Relaxed structures: Cu2HgSnS2Se2

In Cu2HgSnS2Se2, every Sn atom was replaced by Si, Ge or Pb. Each began in the structure of Cu2HgSnS2Se2, and the atoms and the lattice relaxed within its symmetry.

Cu2HgSnS2Se2 (Fmm2), relaxed in HSE06:
{"group": "Fmm2", "cell": {"a": 8.1, "b": 8.149, "c": 11.255}, "sites": [["Cu", "8b", 0.25, 0.25, 0], ["Hg", "4a", 0, 0, 0.2326], ["S", "8d", 0.2376, 0, 0.6006], ["Se", "8c", 0, 0.2427, 0.876], ["Sn", "4a", 0, 0, 0.7341]]}

Cu2HgGeS2Se2 (Fmm2), relaxed in HSE06:
{"group": "Fmm2", "cell": {"a": 7.963, "b": 8.036, "c": 10.893}, "sites": [["Cu", "8b", 0.25, 0.25, 0.0006], ["Ge", "4a", 0, 0, 0.7319], ["Hg", "4a", 0, 0, 0.2358], ["S", "8d", 0.2241, 0, 0.6053], ["Se", "8c", 0, 0.2281, 0.8703]]}

Cu2HgPbS2Se2 (Fmm2), relaxed in HSE06:
{"group": "Fmm2", "cell": {"a": 8.177, "b": 8.199, "c": 11.398}, "sites": [["Cu", "8b", 0.25, 0.25, 0.4995], ["Hg", "4a", 0, 0, 0.2299], ["Pb", "4a", 0, 0, 0.7364], ["S", "8d", 0.2453, 0, 0.5967], ["Se", "8c", 0, 0.2478, 0.3806]]}

Cu2HgGeS2Se2 (Fmm2), held on the lattice of Cu2HgSnS2Se2, relaxed in r2SCAN:
{"group": "Fmm2", "cell": {"a": 8.084, "b": 8.093, "c": 11.231}, "sites": [["Cu", "8b", 0.25, 0.25, 0.0009], ["Ge", "4a", 0, 0, 0.7307], ["Hg", "4a", 0, 0, 0.237], ["S", "8d", 0.2242, 0, 0.6033], ["Se", "8c", 0, 0.2276, 0.872]]}

Cu2HgGeS2Se2 (Fmm2), held on the lattice of Cu2HgSnS2Se2, relaxed in HSE06:
{"group": "Fmm2", "cell": {"a": 8.099, "b": 8.149, "c": 11.256}, "sites": [["Cu", "8b", 0.25, 0.25, 0.0005], ["Ge", "4a", 0, 0, 0.7303], ["Hg", "4a", 0, 0, 0.239], ["S", "8d", 0.2234, 0, 0.607], ["Se", "8c", 0, 0.2265, 0.8678]]}
